Crystal record: SrCo2P3 (P21/c)

The starting structure is that of BaPt2P3 (P21/c), with Pt replaced by Co, and Ba replaced by Sr.

Method
VASP relaxed the atoms and the lattice in PBE, with PBE PAW potentials (P, Co, Sr_sv), a 520 eV cutoff, Gaussian smearing of 0.1 eV and 4×5×3 k-points along the computed cell's own vectors. The spins are collinear and spin–orbit coupling is left out, so no moment has an orbital part. An atom's moment is the part within a sphere round it, so the atoms' moments needn't add up to the cell's. In a test, a search of spin orders like the one below ended with antiparallel spins for three in four known antiferromagnets, and with parallel ones for seven in eight ferromagnets.

Computing times, on virtual CPUs of a shared server
Method | k-points | Work | Runs | Total CPU time
PBE (VASP) | 4×5×3 | 1 cell of 24 atoms, relaxed | 5 | 5.7 h
A total includes any relaxation, mostly from another method's geometry, and further runs for band edges, spin states, other properties or references, whose cells and meshes can differ.

The PBE formation energy is against the pure elements, each relaxed by the same method, and has no fitted corrections. In a test on known compounds, such values lay typically 0.05 eV per atom from measured enthalpies, and over 0.18 in one case of ten. It doesn't show whether the crystal is stable against other compounds.

Structure
The crystal is monoclinic (P21/c). Its 24-atom cell in POSCAR format:
SrCo2P3
1.0
8.437 0 -0.0088
0 5.408 0
-3.4682 0 9.6305
P Co Sr
12 8 4
Direct
0.7305 0.8931 0.9361
0.2695 0.3931 0.5639
0.2695 0.1069 0.0639
0.7305 0.6069 0.4361
0.9159 0.3719 0.9287
0.0841 0.8719 0.5713
0.0841 0.6281 0.0713
0.5513 0.2957 0.3325
0.5513 0.2043 0.8325
0.4487 0.7043 0.6675
0.4487 0.7957 0.1675
0.9159 0.1281 0.4287
0 0 0
0.5 0.5 0.5
0.5 0 0
0 0.5 0.5
0.6737 0.9558 0.3159
0.3263 0.4558 0.1841
0.3263 0.0442 0.6841
0.6737 0.5442 0.8159
0.2462 0.5493 0.852
0.7538 0.4507 0.148
0.7538 0.0493 0.648
0.2462 0.9507 0.352

Spin moments in μB, in the same order of atoms:
PBE: 0.00 0.00 0.00 0.00 0.00 0.00 0.00 0.00 0.00 0.00 0.00 0.00 0.07 0.41 0.41 0.07 0.09 0.09 0.09 0.09 0.00 0.00 0.00 0.00

Results
Net spin moment of the 24-atom cell: PBE gives 1.35 μB
Formation energy: PBE gives −0.536 eV/atom
Volume: PBE gives 18.30 Å³ per atom

In PBE the state given has parallel spins, and no gap or one of under 0.1 eV. Its spins started with sizes of 2.5 μB on Co. The crystal was first relaxed from a start with parallel spins, and one other pattern of signs was then tried at that geometry. The first state is the one given. The other had antiparallel spins that cancel, and lay within 1 meV per atom of Co of it, above or below. So small a difference leaves the true order open. The relaxation kept the symmetry of the atoms and their starting spins. Any distortions of under 0.02 Å were then averaged out.